Relaxed structures: AuGaAl

In AuGaAl, one Au atom in 8 was replaced by Cu, Ag or Pt. All runs used one cell of 24 atoms, in which the atoms and the lattice relaxed.

Cu substituting for Au in AuGaAl (R-3m), 1 in 8, relaxed in PBEsol (GPAW):
{"group": "R3m", "cell": {"a": 8.491, "c": 20.796}, "sites": [["Al", "3a", 0, 0, 0.376], ["Al", "3a", 0, 0, 0.6286], ["Al", "9b", 0.0003, 0.5002, 0.6247], ["Al", "9b", 0.0088, 0.5044, 0.3765], ["Au", "3a", 0, 0, 0.2524], ["Au", "9b", 0, 0.5, 0.252], ["Au", "9b", 0.1668, 0.3335, 0.0816], ["Cu", "3a", 0, 0, 0.7487], ["Ga", "3a", 0, 0, 0.1255], ["Ga", "3a", 0, 0, 0.8704], ["Ga", "9b", 0.1669, 0.3339, 0.208], ["Ga", "9b", 0.1736, 0.3472, 0.4567]]}

Ag substituting for Au in AuGaAl (R-3m), 1 in 8, relaxed in PBEsol (GPAW):
{"group": "R3m", "cell": {"a": 8.541, "c": 20.919}, "sites": [["Ag", "3a", 0, 0, 0.7494], ["Al", "3a", 0, 0, 0.3754], ["Al", "3a", 0, 0, 0.6249], ["Al", "9b", 0.1668, 0.3337, 0.9578], ["Al", "9b", 0.1673, 0.3346, 0.7086], ["Au", "3a", 0, 0, 0.2519], ["Au", "9b", 0.0004, 0.5002, 0.2522], ["Au", "9b", 0.1668, 0.3336, 0.0812], ["Ga", "3a", 0, 0, 0.1253], ["Ga", "3a", 0, 0, 0.8751], ["Ga", "9b", 0.1669, 0.3338, 0.2078], ["Ga", "9b", 0.1673, 0.3346, 0.4585]]}

Pt substituting for Au in AuGaAl (R-3m), 1 in 8, relaxed in PBEsol (GPAW) (doubtful):
{"group": "R3m", "cell": {"a": 8.52, "c": 20.873}, "sites": [["Al", "3a", 0, 0, 0.3757], ["Al", "3a", 0, 0, 0.6276], ["Al", "9b", 0.0008, 0.5004, 0.6246], ["Al", "9b", 0.0079, 0.5039, 0.3763], ["Au", "3a", 0, 0, 0.2522], ["Au", "9b", 0, 0.5, 0.2521], ["Au", "9b", 0.1667, 0.3334, 0.0811], ["Ga", "3a", 0, 0, 0.1251], ["Ga", "3a", 0, 0, 0.8722], ["Ga", "9b", 0.1671, 0.3343, 0.2076], ["Ga", "9b", 0.1699, 0.3398, 0.4579], ["Pt", "3a", 0, 0, 0.7482]]}
